TiZr2MoB8 (Pmmm)

This crystal was modelled from HfZr2MoB8 (Pmmm; itself made from ZrTaB4 by substitution) by replacing Hf by Ti.

Structure relaxed by PBEsol in the program VASP. Relaxed separately: the machine-learned potential PET-OMat-S.

Computing times, on virtual CPUs of a shared server
Method | k-points | One run
PBEsol (VASP) | 10×6×5 | 3.4 min on 1 CPU
PET-OMat-S | n/a | under 1 s on 1 CPU
One run is the wall time to compute the 12-atom cell from scratch, at fixed geometry with those k-points, plus any analysis of its bands, orbitals and charges, which differs between methods.

The density of states is a broadened average over interpolated bands, and can be 20% or more from the value at the Fermi level itself.

The crystal is orthorhombic (Pmmm). Its primitive cell in POSCAR format:
TiZr2MoB8
1.0
3.0992 0 0
0 5.3679 0
0 0 6.6689
B Zr Mo Ti
8 2 1 1
Direct
0 0.3345 0.7656
0 0.3345 0.2344
0.5 0.168 0.763
0.5 0.168 0.237
0.5 0.832 0.763
0.5 0.832 0.237
0 0.6656 0.7656
0 0.6656 0.2344
0 0 0.5
0.5 0.5 0.5
0 0 0
0.5 0.5 0

Property | PBEsol | PET-OMat-S
Formation energy (eV/atom) | −0.913 | −0.836
Volume per atom (Å³) | 9.25 | 9.44
Bulk modulus (GPa) | n/a | 249
Density of states within 0.4 eV of E_F (states/eV per atom) | 0.25 | n/a

It has no band gap in PBEsol.

At 0 K, PET-OMat-S finds no imaginary vibration in a supercell of 48 atoms.